Relaxed structures: BaTeWO6

In BaTeWO6, every Te atom was replaced by S or Se. Each began in the structure of BaTeWO6, and the atoms and the lattice relaxed within its symmetry.

BaTeWO6 (P3), relaxed in r2SCAN (our DFT code):
{"group": "P3", "cell": {"a": 5.665, "c": 5.281}, "sites": [["Ba", "1b", "1/3", "2/3", 0.0322], ["O", "3d", 0.3305, 0.2004, 0.233], ["O", "3d", 0.4479, 0.016, 0.6514], ["Te", "1a", 0, 0, 0.4204], ["W", "1c", "2/3", "1/3", 0.5041]]}

BaTeWO6 (P3), relaxed in MS0 (VASP):
{"group": "P3", "cell": {"a": 5.637, "c": 5.421}, "sites": [["Ba", "1b", "1/3", "2/3", 0.0149], ["O", "3d", 0.3329, 0.2173, 0.2399], ["O", "3d", 0.427, 0.0202, 0.6497], ["Te", "1a", 0, 0, 0.4257], ["W", "1c", "2/3", "1/3", 0.5001]]}

BaSWO6 (P3), relaxed in r2SCAN (our DFT code):
{"group": "P3", "cell": {"a": 5.497, "c": 5.391}, "sites": [["Ba", "1b", "1/3", "2/3", 0.0399], ["O", "3d", 0.2971, 0.1531, 0.2354], ["O", "3d", 0.4882, 0.0047, 0.6608], ["S", "1a", 0, 0, 0.3608], ["W", "1c", "2/3", "1/3", 0.5206]]}

BaSWO6 (P3), relaxed in MS0 (VASP):
{"group": "P3", "cell": {"a": 5.474, "c": 5.508}, "sites": [["Ba", "1b", "1/3", "2/3", 0.0271], ["O", "3d", 0.2978, 0.1628, 0.2399], ["O", "3d", 0.4618, 0.0052, 0.6603], ["S", "1a", 0, 0, 0.3624], ["W", "1c", "2/3", "1/3", 0.5198]]}

BaSeWO6 (P3), relaxed in r2SCAN (our DFT code):
{"group": "P3", "cell": {"a": 5.528, "c": 5.424}, "sites": [["Ba", "1b", "1/3", "2/3", 0.0286], ["O", "3d", 0.3187, 0.1855, 0.2361], ["O", "3d", 0.4426, 0.0115, 0.6567], ["Se", "1a", 0, 0, 0.387], ["W", "1c", "2/3", "1/3", 0.5156]]}

BaSeWO6 (P3), relaxed in MS0 (VASP):
{"group": "P3", "cell": {"a": 5.51, "c": 5.526}, "sites": [["Ba", "1b", "1/3", "2/3", 0.015], ["O", "3d", 0.3217, 0.1977, 0.2407], ["O", "3d", 0.4257, 0.0143, 0.6559], ["Se", "1a", 0, 0, 0.3912], ["W", "1c", "2/3", "1/3", 0.5138]]}
